Relaxed structures: LuInGa2O6

Biaxial strain was applied to LuInGa2O6 in the (0001) plane. Positive strain is tensile. The atoms and the rest of the lattice relaxed, so that the only stress is the imposed one.

LuInGa2O6 (P-3m1), -1% biaxial strain in the (0001) plane, relaxed in PBEsol (VASP):
{"group": "P-3m1", "cell": {"a": 3.339, "c": 11.949}, "sites": [["Ga", "2d", "1/3", "2/3", 0.2517], ["In", "1a", 0, 0, 0], ["Lu", "1b", 0, 0, 0.5], ["O", "2c", 0, 0, 0.2536], ["O", "2d", "1/3", "2/3", 0.0878], ["O", "2d", "1/3", "2/3", 0.4137]]}

LuInGa2O6 (P-3m1), -2% biaxial strain in the (0001) plane, relaxed in PBEsol (VASP):
{"group": "P-3m1", "cell": {"a": 3.305, "c": 12.072}, "sites": [["Ga", "2d", "1/3", "2/3", 0.2515], ["In", "1a", 0, 0, 0], ["Lu", "1b", 0, 0, 0.5], ["O", "2c", 0, 0, 0.2531], ["O", "2d", "1/3", "2/3", 0.0884], ["O", "2d", "1/3", "2/3", 0.4129]]}

LuInGa2O6 (P-3m1), -3% biaxial strain in the (0001) plane, relaxed in PBEsol (VASP):
{"group": "P-3m1", "cell": {"a": 3.271, "c": 12.194}, "sites": [["Ga", "2d", "1/3", "2/3", 0.2514], ["In", "1a", 0, 0, 0], ["Lu", "1b", 0, 0, 0.5], ["O", "2c", 0, 0, 0.2526], ["O", "2d", "1/3", "2/3", 0.0891], ["O", "2d", "1/3", "2/3", 0.4122]]}

LuInGa2O6 (P-3m1), -3% biaxial strain in the (0001) plane, other dimensions held, relaxed in PBEsol (VASP):
{"group": "P-3m1", "cell": {"a": 3.271, "c": 11.822}, "sites": [["Ga", "2d", "1/3", "2/3", 0.2513], ["In", "1a", 0, 0, 0], ["Lu", "1b", 0, 0, 0.5], ["O", "2c", 0, 0, 0.253], ["O", "2d", "1/3", "2/3", 0.0882], ["O", "2d", "1/3", "2/3", 0.4129]]}
